Relaxed structures: LiNO3

In LiNO3, every N atom was replaced by P or As. Each began in the structure of LiNO3, and the atoms and the lattice relaxed within its symmetry.

LiNO3 (R3m), unstable to distortion according to a learned potential, relaxed in PBE+D3(BJ) (Quantum ESPRESSO):
{"group": "R3m", "cell": {"a": 4.981, "c": 7.893}, "sites": [["Li", "3a", 0, 0, 0.9507], ["N", "3a", 0, 0, 0.4674], ["O", "9b", 0.0417, 0.5209, 0.1308]]}

LiNO3 (R3m), unstable to distortion according to a learned potential, relaxed in rVV10 (VASP):
{"group": "R3m", "cell": {"a": 4.945, "c": 7.721}, "sites": [["Li", "3a", 0, 0, 0.9618], ["N", "3a", 0, 0, 0.4648], ["O", "9b", 0.0373, 0.5186, 0.128]]}

LiNO3 (R3m), unstable to distortion according to a learned potential, relaxed in r2SCAN+D3(BJ) (VASP):
{"group": "R3m", "cell": {"a": 4.907, "c": 7.66}, "sites": [["Li", "3a", 0, 0, 0.9645], ["N", "3a", 0, 0, 0.4641], ["O", "9b", 0.0382, 0.5191, 0.1273]]}

LiNO3 (R3m), unstable to distortion according to a learned potential, relaxed in PBE+D3 (SIESTA):
{"group": "R3m", "cell": {"a": 4.915, "c": 7.734}, "sites": [["Li", "3a", 0, 0, 0.9843], ["N", "3a", 0, 0, 0.4592], ["O", "9b", 0.034, 0.517, 0.1223]]}

LiPO3 (R3m), unstable to distortion according to a learned potential, relaxed in PBE+D3(BJ) (Quantum ESPRESSO) (doubtful):
{"group": "R3m", "cell": {"a": 5.615, "c": 8.556}, "sites": [["Li", "3a", 0, 0, 0.8867], ["O", "9b", 0.0276, 0.5138, 0.1466], ["P", "3a", 0, 0, 0.4838]]}

LiPO3 (R3m), unstable to distortion according to a learned potential, relaxed in rVV10 (VASP):
{"group": "R3m", "cell": {"a": 5.578, "c": 8.295}, "sites": [["Li", "3a", 0, 0, 0.8964], ["O", "9b", 0.0249, 0.5124, 0.1439], ["P", "3a", 0, 0, 0.4826]]}

LiPO3 (R3m), unstable to distortion according to a learned potential, relaxed in r2SCAN+D3(BJ) (VASP):
{"group": "R3m", "cell": {"a": 5.531, "c": 8.199}, "sites": [["Li", "3a", 0, 0, 0.8977], ["O", "9b", 0.0265, 0.5132, 0.1436], ["P", "3a", 0, 0, 0.4819]]}

LiPO3 (R3m), unstable to distortion according to a learned potential, relaxed in PBE+D3 (SIESTA):
{"group": "R3m", "cell": {"a": 5.497, "c": 7.956}, "sites": [["Li", "3a", 0, 0, 0.9237], ["O", "9b", 0.0177, 0.5088, 0.1364], ["P", "3a", 0, 0, 0.4776]]}

LiAsO3 (R3m), unstable to distortion according to a learned potential, relaxed in rVV10 (VASP):
{"group": "R3m", "cell": {"a": 5.681, "c": 7.88}, "sites": [["As", "3a", 0, 0, 0.4953], ["Li", "3a", 0, 0, 0.9266], ["O", "9b", 0.1686, 0.3372, 0.4629]]}

LiAsO3 (R3m), unstable to distortion according to a learned potential, relaxed in r2SCAN+D3(BJ) (VASP):
{"group": "R3m", "cell": {"a": 5.629, "c": 7.792}, "sites": [["As", "3a", 0, 0, 0.4922], ["Li", "3a", 0, 0, 0.9257], ["O", "9b", 0.1669, 0.3339, 0.4642]]}

LiAsO3 (R3m), unstable to distortion according to a learned potential, relaxed in PBE+D3 (SIESTA):
{"group": "R3m", "cell": {"a": 5.591, "c": 7.6}, "sites": [["As", "3a", 0, 0, 0.4962], ["Li", "3a", 0, 0, 0.9477], ["O", "9b", 0.1714, 0.3428, 0.4555]]}
